Relaxed structures: RbMg4P2As

In RbMg4P2As, every Mg atom was replaced by Ca, Zn or Cd. Each began in the structure of RbMg4P2As, and the atoms and the lattice relaxed within its symmetry.

RbMg4P2As (P4/mmm), relaxed in AM05 (Quantum ESPRESSO):
{"group": "P4/mmm", "cell": {"a": 4.386, "c": 10.407}, "sites": [["As", "1b", 0, 0, 0.5], ["Mg", "4i", 0, 0.5, 0.3376], ["P", "2h", 0.5, 0.5, 0.2154], ["Rb", "1a", 0, 0, 0]]}

RbMg4P2As (P4/mmm), relaxed in r2SCAN+SOC (our DFT code):
{"group": "P4/mmm", "cell": {"a": 4.391, "c": 10.409}, "sites": [["As", "1b", 0, 0, 0.5], ["Mg", "4i", 0, 0.5, 0.3379], ["P", "2h", 0.5, 0.5, 0.2181], ["Rb", "1a", 0, 0, 0]]}

RbMg4P2As (P4/mmm), relaxed in MS1 (VASP):
{"group": "P4/mmm", "cell": {"a": 4.399, "c": 10.528}, "sites": [["As", "1b", 0, 0, 0.5], ["Mg", "4i", 0, 0.5, 0.3391], ["P", "2h", 0.5, 0.5, 0.2206], ["Rb", "1a", 0, 0, 0]]}

RbMg4P2As (P4/mmm), relaxed in sX-LDA (VASP):
{"group": "P4/mmm", "cell": {"a": 4.301, "c": 10.142}, "sites": [["As", "1b", 0, 0, 0.5], ["Mg", "4i", 0, 0.5, 0.3367], ["P", "2h", 0.5, 0.5, 0.2134], ["Rb", "1a", 0, 0, 0]]}

RbMg4P2As (P4/mmm), relaxed in LDA (CP2K):
{"group": "P4/mmm", "cell": {"a": 4.346, "c": 10.157}, "sites": [["As", "1b", 0, 0, 0.5], ["Mg", "4i", 0, 0.5, 0.3337], ["P", "2h", 0.5, 0.5, 0.2058], ["Rb", "1a", 0, 0, 0]]}

RbCa4P2As (P4/mmm), unstable to distortion according to a learned potential, relaxed in PBEsol (our DFT code):
{"group": "P4/mmm", "cell": {"a": 4.953, "c": 10.82}, "sites": [["As", "1b", 0, 0, 0.5], ["Ca", "4i", 0, 0.5, 0.3342], ["P", "2h", 0.5, 0.5, 0.2207], ["Rb", "1a", 0, 0, 0]]}

RbCa4P2As (P4/mmm), unstable to distortion according to a learned potential, relaxed in r2SCAN (our DFT code):
{"group": "P4/mmm", "cell": {"a": 4.997, "c": 11.005}, "sites": [["As", "1b", 0, 0, 0.5], ["Ca", "4i", 0, 0.5, 0.3354], ["P", "2h", 0.5, 0.5, 0.2236], ["Rb", "1a", 0, 0, 0]]}

RbCa4P2As (P4/mmm), unstable to distortion according to a learned potential, relaxed in AM05 (Quantum ESPRESSO):
{"group": "P4/mmm", "cell": {"a": 4.976, "c": 10.993}, "sites": [["As", "1b", 0, 0, 0.5], ["Ca", "4i", 0, 0.5, 0.3362], ["P", "2h", 0.5, 0.5, 0.225], ["Rb", "1a", 0, 0, 0]]}

RbCa4P2As (P4/mmm), unstable to distortion according to a learned potential, relaxed in r2SCAN+SOC (our DFT code):
{"group": "P4/mmm", "cell": {"a": 4.997, "c": 11.004}, "sites": [["As", "1b", 0, 0, 0.5], ["Ca", "4i", 0, 0.5, 0.3354], ["P", "2h", 0.5, 0.5, 0.2236], ["Rb", "1a", 0, 0, 0]]}

RbCa4P2As (P4/mmm), unstable to distortion according to a learned potential, relaxed in MS1 (VASP):
{"group": "P4/mmm", "cell": {"a": 5.041, "c": 11.149}, "sites": [["As", "1b", 0, 0, 0.5], ["Ca", "4i", 0, 0.5, 0.3361], ["P", "2h", 0.5, 0.5, 0.2254], ["Rb", "1a", 0, 0, 0]]}

RbCa4P2As (P4/mmm), unstable to distortion according to a learned potential, relaxed in LDA (CP2K):
{"group": "P4/mmm", "cell": {"a": 4.913, "c": 10.632}, "sites": [["As", "1b", 0, 0, 0.5], ["Ca", "4i", 0, 0.5, 0.3336], ["P", "2h", 0.5, 0.5, 0.2175], ["Rb", "1a", 0, 0, 0]]}

RbZn4P2As (P4/mmm), relaxed in PBEsol (our DFT code):
{"group": "P4/mmm", "cell": {"a": 4.04, "c": 10.143}, "sites": [["As", "1b", 0, 0, 0.5], ["P", "2h", 0.5, 0.5, 0.21], ["Rb", "1a", 0, 0, 0], ["Zn", "4i", 0, 0.5, 0.3369]]}

RbZn4P2As (P4/mmm), relaxed in r2SCAN (our DFT code):
{"group": "P4/mmm", "cell": {"a": 4.072, "c": 10.277}, "sites": [["As", "1b", 0, 0, 0.5], ["P", "2h", 0.5, 0.5, 0.2145], ["Rb", "1a", 0, 0, 0], ["Zn", "4i", 0, 0.5, 0.3383]]}

RbZn4P2As (P4/mmm), relaxed in AM05 (Quantum ESPRESSO):
{"group": "P4/mmm", "cell": {"a": 4.04, "c": 10.206}, "sites": [["As", "1b", 0, 0, 0.5], ["P", "2h", 0.5, 0.5, 0.2121], ["Rb", "1a", 0, 0, 0], ["Zn", "4i", 0, 0.5, 0.3379]]}

RbZn4P2As (P4/mmm), relaxed in r2SCAN+SOC (our DFT code):
{"group": "P4/mmm", "cell": {"a": 4.072, "c": 10.279}, "sites": [["As", "1b", 0, 0, 0.5], ["P", "2h", 0.5, 0.5, 0.2145], ["Rb", "1a", 0, 0, 0], ["Zn", "4i", 0, 0.5, 0.3383]]}

RbZn4P2As (P4/mmm), relaxed in MS1 (VASP):
{"group": "P4/mmm", "cell": {"a": 4.085, "c": 10.284}, "sites": [["As", "1b", 0, 0, 0.5], ["P", "2h", 0.5, 0.5, 0.2143], ["Rb", "1a", 0, 0, 0], ["Zn", "4i", 0, 0.5, 0.3388]]}

RbZn4P2As (P4/mmm), relaxed in LDA (CP2K):
{"group": "P4/mmm", "cell": {"a": 3.999, "c": 10.005}, "sites": [["As", "1b", 0, 0, 0.5], ["P", "2h", 0.5, 0.5, 0.2071], ["Rb", "1a", 0, 0, 0], ["Zn", "4i", 0, 0.5, 0.3361]]}

RbCd4P2As (P4/mmm), relaxed in PBEsol (our DFT code):
{"group": "P4/mmm", "cell": {"a": 4.396, "c": 10.424}, "sites": [["As", "1b", 0, 0, 0.5], ["Cd", "4i", 0, 0.5, 0.329], ["P", "2h", 0.5, 0.5, 0.1932], ["Rb", "1a", 0, 0, 0]]}

RbCd4P2As (P4/mmm), relaxed in r2SCAN (our DFT code):
{"group": "P4/mmm", "cell": {"a": 4.447, "c": 10.614}, "sites": [["As", "1b", 0, 0, 0.5], ["Cd", "4i", 0, 0.5, 0.3308], ["P", "2h", 0.5, 0.5, 0.1986], ["Rb", "1a", 0, 0, 0]]}

RbCd4P2As (P4/mmm), relaxed in AM05 (Quantum ESPRESSO):
{"group": "P4/mmm", "cell": {"a": 4.418, "c": 10.578}, "sites": [["As", "1b", 0, 0, 0.5], ["Cd", "4i", 0, 0.5, 0.331], ["P", "2h", 0.5, 0.5, 0.1979], ["Rb", "1a", 0, 0, 0]]}

RbCd4P2As (P4/mmm), relaxed in r2SCAN+SOC (our DFT code):
{"group": "P4/mmm", "cell": {"a": 4.445, "c": 10.611}, "sites": [["As", "1b", 0, 0, 0.5], ["Cd", "4i", 0, 0.5, 0.3308], ["P", "2h", 0.5, 0.5, 0.1986], ["Rb", "1a", 0, 0, 0]]}

RbCd4P2As (P4/mmm), relaxed in MS1 (VASP):
{"group": "P4/mmm", "cell": {"a": 4.442, "c": 10.708}, "sites": [["As", "1b", 0, 0, 0.5], ["Cd", "4i", 0, 0.5, 0.3328], ["P", "2h", 0.5, 0.5, 0.2001], ["Rb", "1a", 0, 0, 0]]}

RbCd4P2As (P4/mmm), relaxed in sX-LDA (VASP):
{"group": "P4/mmm", "cell": {"a": 4.415, "c": 10.353}, "sites": [["As", "1b", 0, 0, 0.5], ["Cd", "4i", 0, 0.5, 0.329], ["P", "2h", 0.5, 0.5, 0.1926], ["Rb", "1a", 0, 0, 0]]}

RbCd4P2As (P4/mmm), relaxed in LDA (CP2K):
{"group": "P4/mmm", "cell": {"a": 4.362, "c": 10.22}, "sites": [["As", "1b", 0, 0, 0.5], ["Cd", "4i", 0, 0.5, 0.3269], ["P", "2h", 0.5, 0.5, 0.1864], ["Rb", "1a", 0, 0, 0]]}

RbCd4P2As (P4/mmm), held on the lattice of RbMg4P2As, relaxed in HSE06 (our DFT code):
{"group": "P4/mmm", "cell": {"a": 4.392, "c": 10.452}, "sites": [["As", "1b", 0, 0, 0.5], ["Cd", "4i", 0, 0.5, 0.3284], ["P", "2h", 0.5, 0.5, 0.1929], ["Rb", "1a", 0, 0, 0]]}

RbCd4P2As (P4/mmm), held on the lattice of RbMg4P2As, relaxed in PBEsol (our DFT code):
{"group": "P4/mmm", "cell": {"a": 4.375, "c": 10.288}, "sites": [["As", "1b", 0, 0, 0.5], ["Cd", "4i", 0, 0.5, 0.3272], ["P", "2h", 0.5, 0.5, 0.1889], ["Rb", "1a", 0, 0, 0]]}

RbCd4P2As (P4/mmm), held on the lattice of RbMg4P2As, relaxed in r2SCAN (our DFT code):
{"group": "P4/mmm", "cell": {"a": 4.391, "c": 10.409}, "sites": [["As", "1b", 0, 0, 0.5], ["Cd", "4i", 0, 0.5, 0.3277], ["P", "2h", 0.5, 0.5, 0.1912], ["Rb", "1a", 0, 0, 0]]}

RbCd4P2As (P4/mmm), held on the lattice of RbMg4P2As, relaxed in AM05 (Quantum ESPRESSO):
{"group": "P4/mmm", "cell": {"a": 4.386, "c": 10.407}, "sites": [["As", "1b", 0, 0, 0.5], ["Cd", "4i", 0, 0.5, 0.3287], ["P", "2h", 0.5, 0.5, 0.1922], ["Rb", "1a", 0, 0, 0]]}

RbCd4P2As (P4/mmm), held on the lattice of RbMg4P2As, relaxed in r2SCAN+SOC (our DFT code):
{"group": "P4/mmm", "cell": {"a": 4.391, "c": 10.409}, "sites": [["As", "1b", 0, 0, 0.5], ["Cd", "4i", 0, 0.5, 0.3277], ["P", "2h", 0.5, 0.5, 0.1913], ["Rb", "1a", 0, 0, 0]]}

RbCd4P2As (P4/mmm), held on the lattice of RbMg4P2As, relaxed in MS1 (VASP):
{"group": "P4/mmm", "cell": {"a": 4.399, "c": 10.528}, "sites": [["As", "1b", 0, 0, 0.5], ["Cd", "4i", 0, 0.5, 0.3301], ["P", "2h", 0.5, 0.5, 0.1938], ["Rb", "1a", 0, 0, 0]]}

RbCd4P2As (P4/mmm), held on the lattice of RbMg4P2As, relaxed in LDA (CP2K):
{"group": "P4/mmm", "cell": {"a": 4.347, "c": 10.161}, "sites": [["As", "1b", 0, 0, 0.5], ["Cd", "4i", 0, 0.5, 0.326], ["P", "2h", 0.5, 0.5, 0.1842], ["Rb", "1a", 0, 0, 0]]}
